Relaxed structures: TeO2

In TeO2, every Te atom was replaced by S or Se. Each began in the structure of TeO2, and the atoms and the lattice relaxed within its symmetry.

TeO2 (Ima2), relaxed in PBEsol (our DFT code):
{"group": "Ima2", "cell": {"a": 6.92, "b": 13.073, "c": 4.34}, "sites": [["O", "4b", 0.25, 0.5132, 0.5362], ["O", "4b", 0.25, 0.7026, 0.6147], ["O", "8c", 0.056, 0.1476, 0.701], ["Te", "4b", 0.25, 0.1293, 0.0071], ["Te", "4b", 0.25, 0.6427, 0.2084]]}

TeO2 (Ima2), relaxed in N12 (VASP):
{"group": "Ima2", "cell": {"a": 6.892, "b": 13.21, "c": 4.432}, "sites": [["O", "4b", 0.25, 0.0148, 0.9864], ["O", "4b", 0.25, 0.204, 0.8925], ["O", "8c", 0.0544, 0.6482, 0.7858], ["Te", "4b", 0.25, 0.1453, 0.2847], ["Te", "4b", 0.25, 0.6255, 0.4964]]}

SO2 (Ima2), relaxed in PBEsol (our DFT code):
{"group": "Ima2", "cell": {"a": 8.184, "b": 14.962, "c": 4.682}, "sites": [["O", "4b", 0.25, 0.535, 0.2691], ["O", "4b", 0.25, 0.6518, 0.6449], ["O", "8c", 0.0993, 0.1559, 0.7877], ["S", "4b", 0.25, 0.1333, 0.9349], ["S", "4b", 0.25, 0.6295, 0.3442]]}

SO2 (Ima2), relaxed in N12 (VASP) (doubtful: it relaxed to a cell whose proportions differ from the given one's by over 8%):
{"group": "Ima2", "cell": {"a": 8.662, "b": 16.834, "c": 4.81}, "sites": [["O", "4b", 0.25, 0.0471, 0.2686], ["O", "4b", 0.25, 0.1564, 0.5948], ["O", "8c", 0.1107, 0.6339, 0.8183], ["S", "4b", 0.25, 0.1301, 0.3161], ["S", "4b", 0.25, 0.6128, 0.9524]]}

SeO2 (Ima2), unstable to distortion according to a learned potential, relaxed in PBEsol (our DFT code):
{"group": "Ima2", "cell": {"a": 6.643, "b": 13.971, "c": 4.317}, "sites": [["O", "4b", 0.25, 0.0171, 0.9628], ["O", "4b", 0.25, 0.194, 0.9043], ["O", "8c", 0.0585, 0.6193, 0.8042], ["Se", "4b", 0.25, 0.1279, 0.2117], ["Se", "4b", 0.25, 0.6076, 0.5444]]}

SeO2 (Ima2), unstable to distortion according to a learned potential, relaxed in r2SCAN (VASP) (doubtful: it relaxed to a cell whose proportions differ from the given one's by over 8%):
{"group": "Ima2", "cell": {"a": 6.67, "b": 15.104, "c": 4.077}, "sites": [["O", "4b", 0.25, 0.0163, 0.9337], ["O", "4b", 0.25, 0.1848, 0.9277], ["O", "8c", 0.0593, 0.6038, 0.8091], ["Se", "4b", 0.25, 0.1133, 0.2188], ["Se", "4b", 0.25, 0.5985, 0.5332]]}
